Relaxed structures: Sr2Pt2In

Films of Sr2Pt2In with (010) faces were cut to different thicknesses. Each has the bulk's composition, and bare surfaces. The in-plane lattice was held at the bulk's, and all atoms relaxed.

The (010) surface of Sr2Pt2In (C2/c), 5.9 Å film, relaxed in r2SCAN:
20
Lattice="8.3224 -0.0039 0 -2.3843 10.0719 0 0 0 17.6724" pbc="T T F"
Sr 2.104 3.273 6.496
Sr -0.327 6.797 6.496
In 2.081 -0.001 6.676
Pt -0.126 1.373 6.969
Pt 1.903 8.697 6.969
Sr 6.238 3.448 7.969
Sr 3.862 6.618 7.969
In 6.242 -0.003 8.19
Pt 3.865 1.331 8.363
Pt 6.234 8.735 8.363
Pt 3.265 3.701 9.31
Pt -1.488 6.369 9.31
In 0.888 5.035 9.482
Sr 0.893 1.584 9.703
Sr 0.884 8.486 9.703
Pt 7.257 3.659 10.703
Pt 2.843 6.407 10.703
In 5.05 5.033 10.997
Sr 5.026 1.759 11.177
Sr 5.073 8.307 11.177

The (010) surface of Sr2Pt2In (C2/c), 5.9 Å film, relaxed in PBEsol:
20
Lattice="8.2848 0 0 -2.3689 9.9332 0 0 0 17.6724" pbc="T T F"
Sr 2.098 3.249 6.538
Sr -0.324 6.684 6.538
In 2.071 0 6.658
Pt -0.111 1.369 7.014
Pt 1.884 8.564 7.014
Sr 6.192 3.407 7.966
Sr 3.866 6.526 7.966
In 6.214 0 8.206
Pt 3.844 1.307 8.349
Pt 6.214 8.626 8.349
Pt 3.256 3.66 9.324
Pt -1.483 6.274 9.324
In 0.887 4.967 9.467
Sr 0.908 1.56 9.706
Sr 0.865 8.373 9.706
Pt 7.211 3.598 10.658
Pt 2.847 6.336 10.658
In 5.029 4.967 11.014
Sr 5.003 1.718 11.134
Sr 5.056 8.216 11.134

The (010) surface of Sr2Pt2In (C2/c), 8.9 Å film, relaxed in r2SCAN:
30
Lattice="8.3224 -0.0039 0 -2.3843 10.0719 0 0 0 20.6439" pbc="T T F"
Sr 2.231 3.349 6.471
Sr -0.454 6.721 6.471
In 2.081 -0.001 6.586
Pt -0.077 1.511 6.823
Pt 1.854 8.559 6.823
In 6.242 -0.003 7.708
Sr 6.286 3.49 8.118
Sr 3.813 6.576 8.118
Pt 3.896 1.423 8.223
Pt 6.203 8.643 8.223
Sr 0.918 1.505 9.546
Pt 3.266 3.695 9.462
In 0.888 5.035 9.526
Pt -1.489 6.375 9.462
Sr 0.859 8.565 9.546
Sr 5.079 1.503 11.098
In 5.05 5.033 11.118
Sr 5.021 8.563 11.098
Pt 7.427 3.693 11.182
Pt 2.672 6.373 11.182
Pt -0.265 1.425 12.421
Pt 2.042 8.645 12.421
Sr 2.125 3.492 12.526
Sr -0.348 6.578 12.526
In 2.081 -0.001 12.936
Pt 4.084 1.509 13.821
Pt 6.015 8.557 13.821
In 6.242 -0.003 14.058
Sr 6.392 3.347 14.173
Sr 3.707 6.719 14.173

The (010) surface of Sr2Pt2In (C2/c), 8.9 Å film, relaxed in PBEsol:
30
Lattice="8.2848 0 0 -2.3689 9.9332 0 0 0 20.6439" pbc="T T F"
Sr 2.217 3.323 6.525
Sr -0.444 6.611 6.525
In 2.071 0 6.605
Pt -0.067 1.505 6.881
Pt 1.84 8.428 6.881
In 6.214 0 7.741
Sr 6.25 3.449 8.149
Sr 3.809 6.484 8.149
Pt 3.876 1.398 8.225
Pt 6.182 8.535 8.225
Pt 3.253 3.649 9.477
In 0.887 4.967 9.51
Pt -1.48 6.284 9.477
Sr 0.925 1.48 9.567
Sr 0.849 8.453 9.567
Sr 5.067 1.48 11.077
In 5.029 4.967 11.134
Sr 4.991 8.453 11.077
Pt 7.395 3.649 11.167
Pt 2.663 6.284 11.167
Pt -0.266 1.398 12.419
Pt 2.04 8.535 12.419
Sr 2.107 3.449 12.495
Sr -0.334 6.484 12.495
In 2.071 0 12.903
Pt 4.075 1.505 13.763
Pt 5.983 8.428 13.763
In 6.214 0 14.039
Sr 6.36 3.323 14.118
Sr 3.699 6.611 14.118

The (010) surface of Sr2Pt2In (C2/c), 11.9 Å film, relaxed in r2SCAN:
40
Lattice="8.3224 -0.0039 0 -2.3843 10.0719 0 0 0 23.6155" pbc="T T F"
Sr 2.204 3.329 6.451
Sr -0.427 6.741 6.451
In 2.081 -0.001 6.585
Pt -0.098 1.468 6.8
Pt 1.875 8.602 6.8
In 6.242 -0.003 7.817
Sr 6.279 3.471 8.08
Sr 3.82 6.595 8.08
Pt 3.89 1.417 8.245
Pt 6.209 8.649 8.245
Pt 3.261 3.706 9.415
In 0.888 5.035 9.446
Pt -1.484 6.364 9.415
Sr 0.899 1.5 9.532
Sr 0.878 8.57 9.532
In 5.05 5.033 11.016
Pt 7.438 3.635 11.098
Pt 2.661 6.431 11.098
Sr 5.032 1.476 11.166
Sr 5.067 8.59 11.166
Sr 2.098 3.556 12.449
Sr -0.321 6.514 12.449
Pt -0.308 1.397 12.517
Pt 2.085 8.673 12.517
In 2.081 -0.001 12.6
Sr 6.232 3.532 14.084
Sr 3.868 6.534 14.084
In 6.242 -0.003 14.17
Pt 3.87 1.326 14.2
Pt 6.23 8.74 14.2
Pt 3.24 3.615 15.37
Pt -1.464 6.455 15.37
Sr 0.851 1.561 15.535
Sr 0.926 8.509 15.535
In 0.888 5.035 15.798
Pt 7.228 3.564 16.816
Pt 2.871 6.502 16.816
In 5.05 5.033 17.031
Sr 4.927 1.703 17.164
Sr 5.173 8.363 17.164

The (010) surface of Sr2Pt2In (C2/c), 11.9 Å film, relaxed in PBEsol:
40
Lattice="8.2848 0 0 -2.3689 9.9332 0 0 0 23.6155" pbc="T T F"
Sr 2.194 3.304 6.521
Sr -0.421 6.629 6.521
In 2.071 0 6.62
Pt -0.088 1.468 6.867
Pt 1.862 8.465 6.867
In 6.214 0 7.856
Sr 6.242 3.43 8.131
Sr 3.816 6.504 8.131
Pt 3.87 1.389 8.264
Pt 6.188 8.544 8.264
Pt 3.246 3.656 9.446
Pt -1.473 6.277 9.446
In 0.887 4.967 9.457
Sr 0.902 1.479 9.562
Sr 0.872 8.455 9.562
In 5.029 4.967 11.042
Pt 7.403 3.594 11.102
Pt 2.655 6.34 11.102
Sr 5.015 1.455 11.169
Sr 5.043 8.478 11.169
Sr 2.085 3.511 12.446
Sr -0.312 6.422 12.446
Pt -0.302 1.373 12.513
Pt 2.076 8.56 12.513
In 2.071 0 12.574
Sr 6.199 3.488 14.053
Sr 3.86 6.445 14.053
In 6.214 0 14.159
Pt 3.854 1.31 14.169
Pt 6.204 8.623 14.169
Pt 3.23 3.578 15.351
Pt -1.457 6.356 15.351
Sr 0.858 1.537 15.484
Sr 0.915 8.396 15.484
In 0.887 4.967 15.759
Pt 7.188 3.499 16.748
Pt 2.87 6.434 16.748
In 5.029 4.967 16.996
Sr 4.906 1.662 17.094
Sr 5.152 8.271 17.094
